GaScInN3 (P2/m)

GaScInN3 was built from YScInN3 (P2/m; itself made from ScN by substitution) by replacing Y by Ga.

The geometry is from HSE06 (our DFT code, 420 eV cutoff) under symmetry constraints. Values from r2SCAN (our DFT code) and the machine-learned potential MACE-MPA-0 follow a separate relaxation.

Computing times, on virtual CPUs of a shared AMD EPYC server
Method | k-points | One run
HSE06 (our DFT code) | 4×7×3 | 44 s on 2 CPUs
HSE06 (VASP) | 3×5×2 | not given
r2SCAN (our DFT code) | 4×7×3 | 38 s on 1 CPU
HISS (our DFT code) | 2×4×2 | 45 s on 1 CPU
MACE-MPA-0 | n/a | under 1 s on 1 CPU
One run is the wall time to compute the 12-atom cell from scratch, at fixed geometry with those k-points, plus any analysis of its bands, orbitals and charges, which differs between methods. Semilocal runs correct the energies, forces and stresses of HSE06 (VASP) for a coarse k-mesh, and a single run's time leaves them out.

A machine-learned potential finds that this structure, once disturbed, distorts and gains at least 24 meV per atom.

The crystal is monoclinic (P2/m). Its primitive cell in extended XYZ format, in Å:
12
Lattice="5.474 0 0.0138 0 3.153 0 0.0172 0 7.7263" pbc="T T T"
N 3.734 0 6.323
N 0.928 1.577 6.372
N 0.009 0 3.863
N 4.563 1.577 1.368
N 2.746 1.577 3.87
N 1.757 0 1.417
Sc 1.808 0 5.11
Sc 3.684 0 2.63
Ga 0.931 1.577 2.604
Ga 4.56 1.577 5.136
In 0 0 0
In 2.737 1.577 0.007

Property | HSE06 | r2SCAN | MACE-MPA-0
Band gap (eV) | 1.08 | 0.38 | n/a
Formation energy (eV/atom) | −0.554 | −0.683 | −0.511
Volume per atom (Å³) | 11.11 | 11.21 | 11.52
Bulk modulus (GPa) | n/a | n/a | 177
Harmonic-mean electron mass (m_e) | n/a | 0.220 | n/a
Harmonic-mean hole mass (m_e) | n/a | 0.47 | n/a

In HSE06 the gap is indirect; the valence edge is mainly N p. The hybrid HISS in our DFT code disagrees on the band gap, giving 1.65 eV. Local-orbital AM05 in the program SIESTA disagrees on the band gap, giving 0.00 eV.

At 0 K, PBEsol in our DFT code finds it unstable, with imaginary vibration at the zone centre (down to 139i cm⁻¹).